Relaxed structures: TaNbCo4Al6

Biaxial strain was applied to TaNbCo4Al6 in the (100) plane. Positive strain is tensile. Indices refer to the conventional cell of the ordered crystal (I4/mmm). On the tetragonal axes of the simpler crystal in which Ta and Nb aren't told apart, (100) is of the type {110}. The atoms and the rest of the lattice relaxed, so that the only stress is the imposed one.

TaNbCo4Al6 (I4/mmm), relaxed in BEEF-vdW (VASP):
{"group": "I4/mmm", "cell": {"a": 4.047, "c": 19.525}, "sites": [["Al", "4d", 0, 0.5, 0.25], ["Al", "8g", 0, 0.5, 0.104], ["Co", "4e", 0, 0, 0.1763], ["Co", "4e", 0, 0, 0.3238], ["Nb", "2b", 0, 0, 0.5], ["Ta", "2a", 0, 0, 0]]}

TaNbCo4Al6 (I4/mmm), relaxed in optB86b-vdW (VASP):
{"group": "I4/mmm", "cell": {"a": 4.021, "c": 19.456}, "sites": [["Al", "4d", 0, 0.5, 0.25], ["Al", "8g", 0, 0.5, 0.1044], ["Co", "4e", 0, 0, 0.1765], ["Co", "4e", 0, 0, 0.3236], ["Nb", "2b", 0, 0, 0.5], ["Ta", "2a", 0, 0, 0]]}

TaNbCo4Al6 (I4/mmm), relaxed in r2SCAN+SOC (our DFT code):
{"group": "I4/mmm", "cell": {"a": 4.007, "c": 19.419}, "sites": [["Al", "4d", 0, 0.5, 0.25], ["Al", "8g", 0, 0.5, 0.1047], ["Co", "4e", 0, 0, 0.1768], ["Co", "4e", 0, 0, 0.3234], ["Nb", "2b", 0, 0, 0.5], ["Ta", "2a", 0, 0, 0]]}

TaNbCo4Al6 (I4/mmm), -1% biaxial strain in the (100) plane, relaxed in r2SCAN (our DFT code):
{"group": "Immm", "cell": {"a": 3.967, "b": 4.038, "c": 19.226}, "sites": [["Al", "4j", 0, 0.5, 0.1046], ["Al", "4j", 0, 0.5, 0.25], ["Al", "4j", 0, 0.5, 0.3954], ["Co", "4i", 0, 0, 0.1766], ["Co", "4i", 0, 0, 0.3235], ["Nb", "2c", 0, 0, 0.5], ["Ta", "2a", 0, 0, 0]]}

TaNbCo4Al6 (I4/mmm), -1% biaxial strain in the (100) plane, relaxed in PBEsol (our DFT code):
{"group": "Immm", "cell": {"a": 3.96, "b": 4.033, "c": 19.173}, "sites": [["Al", "4j", 0, 0.5, 0.1043], ["Al", "4j", 0, 0.5, 0.25], ["Al", "4j", 0, 0.5, 0.3957], ["Co", "4i", 0, 0, 0.1763], ["Co", "4i", 0, 0, 0.3237], ["Nb", "2c", 0, 0, 0.5], ["Ta", "2a", 0, 0, 0]]}

TaNbCo4Al6 (I4/mmm), -1% biaxial strain in the (100) plane, relaxed in BEEF-vdW (VASP):
{"group": "Immm", "cell": {"a": 4.006, "b": 4.079, "c": 19.329}, "sites": [["Al", "4j", 0, 0.5, 0.1039], ["Al", "4j", 0, 0.5, 0.25], ["Al", "4j", 0, 0.5, 0.3961], ["Co", "4i", 0, 0, 0.1762], ["Co", "4i", 0, 0, 0.3239], ["Nb", "2c", 0, 0, 0.5], ["Ta", "2a", 0, 0, 0]]}

TaNbCo4Al6 (I4/mmm), -1% biaxial strain in the (100) plane, relaxed in r2SCAN+SOC (our DFT code):
{"group": "Immm", "cell": {"a": 3.967, "b": 4.038, "c": 19.224}, "sites": [["Al", "4j", 0, 0.5, 0.1045], ["Al", "4j", 0, 0.5, 0.25], ["Al", "4j", 0, 0.5, 0.3955], ["Co", "4i", 0, 0, 0.1766], ["Co", "4i", 0, 0, 0.3235], ["Nb", "2c", 0, 0, 0.5], ["Ta", "2a", 0, 0, 0]]}

TaNbCo4Al6 (I4/mmm), -1% biaxial strain in the (100) plane, relaxed in HSE06 (our DFT code):
{"group": "Immm", "cell": {"a": 3.952, "b": 4.023, "c": 19.18}, "sites": [["Al", "4j", 0, 0.5, 0.1044], ["Al", "4j", 0, 0.5, 0.25], ["Al", "4j", 0, 0.5, 0.3956], ["Co", "4i", 0, 0, 0.1768], ["Co", "4i", 0, 0, 0.3233], ["Nb", "2c", 0, 0, 0.5], ["Ta", "2a", 0, 0, 0]]}

TaNbCo4Al6 (I4/mmm), -0.5% biaxial strain in the (100) plane, relaxed in r2SCAN (our DFT code):
{"group": "Immm", "cell": {"a": 3.987, "b": 4.023, "c": 19.323}, "sites": [["Al", "4j", 0, 0.5, 0.1047], ["Al", "4j", 0, 0.5, 0.25], ["Al", "4j", 0, 0.5, 0.3953], ["Co", "4i", 0, 0, 0.1767], ["Co", "4i", 0, 0, 0.3234], ["Nb", "2c", 0, 0, 0.5], ["Ta", "2a", 0, 0, 0]]}

TaNbCo4Al6 (I4/mmm), -0.5% biaxial strain in the (100) plane, relaxed in PBEsol (our DFT code):
{"group": "Immm", "cell": {"a": 3.98, "b": 4.016, "c": 19.269}, "sites": [["Al", "4j", 0, 0.5, 0.1043], ["Al", "4j", 0, 0.5, 0.25], ["Al", "4j", 0, 0.5, 0.3957], ["Co", "4i", 0, 0, 0.1764], ["Co", "4i", 0, 0, 0.3237], ["Nb", "2c", 0, 0, 0.5], ["Ta", "2a", 0, 0, 0]]}

TaNbCo4Al6 (I4/mmm), -0.5% biaxial strain in the (100) plane, relaxed in BEEF-vdW (VASP):
{"group": "Immm", "cell": {"a": 4.026, "b": 4.063, "c": 19.426}, "sites": [["Al", "4j", 0, 0.5, 0.104], ["Al", "4j", 0, 0.5, 0.25], ["Al", "4j", 0, 0.5, 0.396], ["Co", "4i", 0, 0, 0.1762], ["Co", "4i", 0, 0, 0.3239], ["Nb", "2c", 0, 0, 0.5], ["Ta", "2a", 0, 0, 0]]}

TaNbCo4Al6 (I4/mmm), -0.5% biaxial strain in the (100) plane, relaxed in r2SCAN+SOC (our DFT code):
{"group": "Immm", "cell": {"a": 3.987, "b": 4.022, "c": 19.321}, "sites": [["Al", "4j", 0, 0.5, 0.1046], ["Al", "4j", 0, 0.5, 0.25], ["Al", "4j", 0, 0.5, 0.3954], ["Co", "4i", 0, 0, 0.1767], ["Co", "4i", 0, 0, 0.3234], ["Nb", "2c", 0, 0, 0.5], ["Ta", "2a", 0, 0, 0]]}

TaNbCo4Al6 (I4/mmm), -0.5% biaxial strain in the (100) plane, relaxed in HSE06 (our DFT code):
{"group": "Immm", "cell": {"a": 3.972, "b": 4.007, "c": 19.277}, "sites": [["Al", "4j", 0, 0.5, 0.1045], ["Al", "4j", 0, 0.5, 0.25], ["Al", "4j", 0, 0.5, 0.3955], ["Co", "4i", 0, 0, 0.1769], ["Co", "4i", 0, 0, 0.3232], ["Nb", "2c", 0, 0, 0.5], ["Ta", "2a", 0, 0, 0]]}

TaNbCo4Al6 (I4/mmm), +0.5% biaxial strain in the (100) plane, relaxed in r2SCAN (our DFT code):
{"group": "Immm", "cell": {"a": 3.992, "b": 4.027, "c": 19.517}, "sites": [["Al", "4j", 0, 0.5, 0.1048], ["Al", "4j", 0, 0.5, 0.25], ["Al", "4j", 0, 0.5, 0.3952], ["Co", "4i", 0, 0, 0.1768], ["Co", "4i", 0, 0, 0.3233], ["Nb", "2c", 0, 0, 0.5], ["Ta", "2a", 0, 0, 0]]}

TaNbCo4Al6 (I4/mmm), +0.5% biaxial strain in the (100) plane, relaxed in PBEsol (our DFT code):
{"group": "Immm", "cell": {"a": 3.984, "b": 4.02, "c": 19.463}, "sites": [["Al", "4j", 0, 0.5, 0.1045], ["Al", "4j", 0, 0.5, 0.25], ["Al", "4j", 0, 0.5, 0.3955], ["Co", "4i", 0, 0, 0.1766], ["Co", "4i", 0, 0, 0.3236], ["Nb", "2c", 0, 0, 0.5], ["Ta", "2a", 0, 0, 0]]}

TaNbCo4Al6 (I4/mmm), +0.5% biaxial strain in the (100) plane, relaxed in BEEF-vdW (VASP):
{"group": "Immm", "cell": {"a": 4.031, "b": 4.067, "c": 19.621}, "sites": [["Al", "4j", 0, 0.5, 0.1041], ["Al", "4j", 0, 0.5, 0.25], ["Al", "4j", 0, 0.5, 0.3959], ["Co", "4i", 0, 0, 0.1764], ["Co", "4i", 0, 0, 0.3238], ["Nb", "2c", 0, 0, 0.5], ["Ta", "2a", 0, 0, 0]]}

TaNbCo4Al6 (I4/mmm), +0.5% biaxial strain in the (100) plane, relaxed in r2SCAN+SOC (our DFT code):
{"group": "Immm", "cell": {"a": 3.992, "b": 4.027, "c": 19.515}, "sites": [["Al", "4j", 0, 0.5, 0.1047], ["Al", "4j", 0, 0.5, 0.25], ["Al", "4j", 0, 0.5, 0.3953], ["Co", "4i", 0, 0, 0.1768], ["Co", "4i", 0, 0, 0.3233], ["Nb", "2c", 0, 0, 0.5], ["Ta", "2a", 0, 0, 0]]}

TaNbCo4Al6 (I4/mmm), +0.5% biaxial strain in the (100) plane, relaxed in HSE06 (our DFT code):
{"group": "Immm", "cell": {"a": 3.976, "b": 4.012, "c": 19.47}, "sites": [["Al", "4j", 0, 0.5, 0.1047], ["Al", "4j", 0, 0.5, 0.25], ["Al", "4j", 0, 0.5, 0.3953], ["Co", "4i", 0, 0, 0.177], ["Co", "4i", 0, 0, 0.3231], ["Nb", "2c", 0, 0, 0.5], ["Ta", "2a", 0, 0, 0]]}

TaNbCo4Al6 (I4/mmm), +1% biaxial strain in the (100) plane, relaxed in r2SCAN (our DFT code):
{"group": "Immm", "cell": {"a": 3.977, "b": 4.047, "c": 19.614}, "sites": [["Al", "4j", 0, 0.5, 0.1049], ["Al", "4j", 0, 0.5, 0.25], ["Al", "4j", 0, 0.5, 0.3951], ["Co", "4i", 0, 0, 0.1769], ["Co", "4i", 0, 0, 0.3232], ["Nb", "2c", 0, 0, 0.5], ["Ta", "2a", 0, 0, 0]]}

TaNbCo4Al6 (I4/mmm), +1% biaxial strain in the (100) plane, relaxed in PBEsol (our DFT code):
{"group": "Immm", "cell": {"a": 3.968, "b": 4.04, "c": 19.56}, "sites": [["Al", "4j", 0, 0.5, 0.1045], ["Al", "4j", 0, 0.5, 0.25], ["Al", "4j", 0, 0.5, 0.3955], ["Co", "4i", 0, 0, 0.1766], ["Co", "4i", 0, 0, 0.3235], ["Nb", "2c", 0, 0, 0.5], ["Ta", "2a", 0, 0, 0]]}

TaNbCo4Al6 (I4/mmm), +1% biaxial strain in the (100) plane, relaxed in BEEF-vdW (VASP):
{"group": "Immm", "cell": {"a": 4.015, "b": 4.087, "c": 19.719}, "sites": [["Al", "4j", 0, 0.5, 0.1041], ["Al", "4j", 0, 0.5, 0.25], ["Al", "4j", 0, 0.5, 0.3959], ["Co", "4i", 0, 0, 0.1764], ["Co", "4i", 0, 0, 0.3237], ["Nb", "2c", 0, 0, 0.5], ["Ta", "2a", 0, 0, 0]]}

TaNbCo4Al6 (I4/mmm), +1% biaxial strain in the (100) plane, relaxed in optB86b-vdW (VASP):
{"group": "Immm", "cell": {"a": 3.988, "b": 4.061, "c": 19.65}, "sites": [["Al", "4j", 0, 0.5, 0.1046], ["Al", "4j", 0, 0.5, 0.25], ["Al", "4j", 0, 0.5, 0.3954], ["Co", "4i", 0, 0, 0.1766], ["Co", "4i", 0, 0, 0.3235], ["Nb", "2c", 0, 0, 0.5], ["Ta", "2a", 0, 0, 0]]}

TaNbCo4Al6 (I4/mmm), +1% biaxial strain in the (100) plane, relaxed in r2SCAN+SOC (our DFT code):
{"group": "Immm", "cell": {"a": 3.976, "b": 4.047, "c": 19.612}, "sites": [["Al", "4j", 0, 0.5, 0.1048], ["Al", "4j", 0, 0.5, 0.25], ["Al", "4j", 0, 0.5, 0.3952], ["Co", "4i", 0, 0, 0.1769], ["Co", "4i", 0, 0, 0.3233], ["Nb", "2c", 0, 0, 0.5], ["Ta", "2a", 0, 0, 0]]}

TaNbCo4Al6 (I4/mmm), +1% biaxial strain in the (100) plane, relaxed in HSE06 (our DFT code):
{"group": "Immm", "cell": {"a": 3.961, "b": 4.032, "c": 19.567}, "sites": [["Al", "4j", 0, 0.5, 0.1048], ["Al", "4j", 0, 0.5, 0.25], ["Al", "4j", 0, 0.5, 0.3952], ["Co", "4i", 0, 0, 0.1771], ["Co", "4i", 0, 0, 0.323], ["Nb", "2c", 0, 0, 0.5], ["Ta", "2a", 0, 0, 0]]}

TaNbCo4Al6 (I4/mmm), +1% biaxial strain in the (100) plane, other dimensions held, relaxed in r2SCAN (our DFT code):
{"group": "Immm", "cell": {"a": 4.007, "b": 4.047, "c": 19.614}, "sites": [["Al", "4j", 0, 0.5, 0.1049], ["Al", "4j", 0, 0.5, 0.25], ["Al", "4j", 0, 0.5, 0.3951], ["Co", "4i", 0, 0, 0.1769], ["Co", "4i", 0, 0, 0.3232], ["Nb", "2c", 0, 0, 0.5], ["Ta", "2a", 0, 0, 0]]}

TaNbCo4Al6 (I4/mmm), +1% biaxial strain in the (100) plane, other dimensions held, relaxed in PBEsol (our DFT code):
{"group": "Immm", "cell": {"a": 4.0, "b": 4.04, "c": 19.56}, "sites": [["Al", "4j", 0, 0.5, 0.1046], ["Al", "4j", 0, 0.5, 0.25], ["Al", "4j", 0, 0.5, 0.3954], ["Co", "4i", 0, 0, 0.1766], ["Co", "4i", 0, 0, 0.3235], ["Nb", "2c", 0, 0, 0.5], ["Ta", "2a", 0, 0, 0]]}

TaNbCo4Al6 (I4/mmm), +1% biaxial strain in the (100) plane, other dimensions held, relaxed in BEEF-vdW (VASP):
{"group": "Immm", "cell": {"a": 4.047, "b": 4.087, "c": 19.719}, "sites": [["Al", "4j", 0, 0.5, 0.1041], ["Al", "4j", 0, 0.5, 0.25], ["Al", "4j", 0, 0.5, 0.3959], ["Co", "4i", 0, 0, 0.1764], ["Co", "4i", 0, 0, 0.3237], ["Nb", "2c", 0, 0, 0.5], ["Ta", "2a", 0, 0, 0]]}

TaNbCo4Al6 (I4/mmm), +1% biaxial strain in the (100) plane, other dimensions held, relaxed in r2SCAN+SOC (our DFT code):
{"group": "Immm", "cell": {"a": 4.007, "b": 4.047, "c": 19.612}, "sites": [["Al", "4j", 0, 0.5, 0.1048], ["Al", "4j", 0, 0.5, 0.25], ["Al", "4j", 0, 0.5, 0.3952], ["Co", "4i", 0, 0, 0.1769], ["Co", "4i", 0, 0, 0.3233], ["Nb", "2c", 0, 0, 0.5], ["Ta", "2a", 0, 0, 0]]}

TaNbCo4Al6 (I4/mmm), +1% biaxial strain in the (100) plane, other dimensions held, relaxed in HSE06 (our DFT code):
{"group": "Immm", "cell": {"a": 3.992, "b": 4.032, "c": 19.567}, "sites": [["Al", "4j", 0, 0.5, 0.1048], ["Al", "4j", 0, 0.5, 0.25], ["Al", "4j", 0, 0.5, 0.3952], ["Co", "4i", 0, 0, 0.1771], ["Co", "4i", 0, 0, 0.323], ["Nb", "2c", 0, 0, 0.5], ["Ta", "2a", 0, 0, 0]]}
